Trigonal Sn2GeC9 from first principles

Sn2GeC9 was modelled from Sn2GeSi9 (P3m1; itself made from Si by substitution) by replacing Si by C.

How was it computed?
Our DFT code relaxed the cell in r2SCAN, with our DFT code's soft PAW datasets, plane waves to 500 eV, Gaussian smearing of 0.1 eV. A copy was also relaxed with the hybrid HSE06 (our DFT code).

Computing times, on virtual CPUs of a shared AMD EPYC server
Method | k-points | One run
r2SCAN (our DFT code) | 11×11×2 | 38 s on 1 CPU
r2SCAN+rVV10 (our DFT code) | 11×11×2 | 22 s on 1 CPU
rMS-RPBEl (VASP) | 11×11×2 | not given
HSE06 (our DFT code) | 10×10×2 | 80 s on 2 CPUs
One run is the wall time to compute the 12-atom cell from scratch, at fixed geometry with those k-points, plus any analysis of its bands, orbitals and charges, which differs between methods.

An atom moved by 1.3 Å as the cell relaxed, so its bonds may not be those that it was built with. The cell's proportions changed by 40% as it relaxed. A machine-learned potential finds that this structure, once disturbed, distorts and gains at least 541 meV per atom. The formation energy's elemental references include diamond-cubic C. HSE06 tends to make a metal's bands too wide and its moments too large, so a GGA is often nearer to measurement. The density of states is a broadened average over interpolated bands, and can be 20% or more from the value at the Fermi level itself.

Where are the atoms?
Trigonal, P3m1 (No. 156), with a = 2.675 Å, c = 18.799 Å
C 1b (1/3, 2/3, 0.0469), 1b (1/3, 2/3, 0.1255), 1c (2/3, 1/3, 0.3665), 1b (1/3, 2/3, 0.3922), 1c (2/3, 1/3, 0.5041), 1b (1/3, 2/3, 0.4765), 1c (2/3, 1/3, 0.5884), 1b (1/3, 2/3, 0.6144), 1c (2/3, 1/3, 0.0212)
Ge 1b (1/3, 2/3, 0.7244)
Sn 1c (2/3, 1/3, 0.2437), 1c (2/3, 1/3, 0.8963)

What is known of its stability?
At 0 K, r2SCAN finds it unstable, with imaginary vibration at the zone centre (down to 77i cm⁻¹). In r2SCAN it is unstable against its elements.

What does the calculation predict?
Method | Formation energy (eV/atom) | Volume per atom (Å³) | Density of states within 0.4 eV of E_F (states/eV per atom) | Highest phonon at Γ (cm⁻¹)
r2SCAN | 0.976 | 9.71 | 0.17 | 1178
HSE06 | 1.035 | 9.57 | 0.13 | 1215

It has no band gap in r2SCAN, and the states at the Fermi level are mainly C p and Sn p. It has none in HSE06 either.